Crystal record: Mn2NiGaN (P4/mmm)

The starting structure is that of Mn3GaN (Pm-3m), with 1/3 of the Mn replaced by Ni in one ordered arrangement.

The geometry is from PBEsol (ABINIT, 51 Ha cutoff) under symmetry constraints. Single-point runs followed with r2SCAN (VASP). Values from the machine-learned potential SevenNet-l3i5 follow a separate relaxation.

Computing times, on virtual CPUs of a shared server
Method | k-points | One run
PBEsol (ABINIT) | 10×10×10 | 7 min on 16 CPUs
r2SCAN (VASP) | 10×10×10 | not given
SevenNet-l3i5 | n/a | under 1 s on 1 CPU
One run is the wall time to compute the 5-atom cell from scratch, at fixed geometry with those k-points, plus any analysis of its bands, orbitals and charges, which differs between methods.

A machine-learned potential finds that this structure, once disturbed, distorts and gains at least 6 meV per atom. The formation energy's elemental references include antiferromagnetic fcc Mn. Bulk Mn2NiGaN was computed with parallel spins. At its relaxed geometry under PBEsol, the lower of two antiparallel starts ends about 50 meV per magnetic atom higher, and no other order was tried.

The crystal is tetragonal (P4/mmm). Its primitive cell in POSCAR format:
Mn2NiGaN
1.0
0 3.7133 0
0 0 3.7133
3.8267 0 0
N Mn Ni Ga
1 2 1 1
Direct
0.5 0.5 0.5
0.5 0 0.5
0 0.5 0.5
0.5 0.5 0
0 0 0

Property | PBEsol | SevenNet-l3i5 | r2SCAN
Formation energy (eV/atom) | −0.372 | −0.293 | n/a
Spin moment per atom (μB) | 0.66 | n/a | 1.07
Volume per atom (Å³) | 10.55 | 11.11 | n/a
Bulk modulus (GPa) | n/a | 109 | n/a

It has no band gap in PBEsol, and the states at the Fermi level are mainly Mn d. Local-orbital LDA in the program SIESTA disagrees on the formation energy, giving −0.508 eV/atom.

At 0 K, local-orbital LDA in the program SIESTA finds no imaginary vibration at the zone centre, though SevenNet-l3i5 finds it unstable, with imaginary vibration at the zone centre (down to 152i cm⁻¹).